Hg5S2Se2Te (I-4m2)

This crystal was built from Zn5S2Se2Te (I-4m2; itself made from Zn5Se4Te by substitution) by replacing Zn by Hg.

PBE: plane-wave DFT (VASP), gave the structure
PET-OMAD-S+D3(BJ): machine-learned potential, relaxed for itself

Computing times, on virtual CPUs of a shared server
Method | k-points | One run
PBE (VASP) | 5×5×5 | 3.1 min on 1 CPU
HSE06 (VASP) | 3×3×3 | 8.3 min on 8 CPUs
PET-OMAD-S+D3(BJ) | n/a | under 1 s on 1 CPU
One run is the wall time to compute the 10-atom cell from scratch, at fixed geometry with those k-points, plus any analysis of its bands, orbitals and charges, which differs between methods.

The formation energy's elemental references include the S8 molecule.

Method | Formation energy (eV/atom) | Volume per atom (Å³)
PBE | −0.149 | 30.39
PET-OMAD-S+D3(BJ) | −0.144 | 27.51

It has no band gap in PBE. mBJ in the program VASP has no result, as it failed a test of convergence.

At 0 K, PET-OMAD-S+D3(BJ) finds a vibration that is very soft or unstable.

The crystal is tetragonal (I-4m2). Its primitive cell in extended XYZ format, in Å:
10
Lattice="0 -4.4349 0 -4.4349 0 0 2.2175 -2.2175 -15.4487" pbc="T T T"
S -2.217 -4.435 -14.046
S -2.217 -4.435 -1.403
Hg 0 -4.435 -5.949
Hg -2.217 -2.217 -9.5
Hg 0 -4.435 -12.639
Hg 0 0 0
Hg -2.217 -2.217 -2.81
Se 0 -2.217 -11.073
Se 0 -2.217 -4.375
Te -2.217 -4.435 -7.724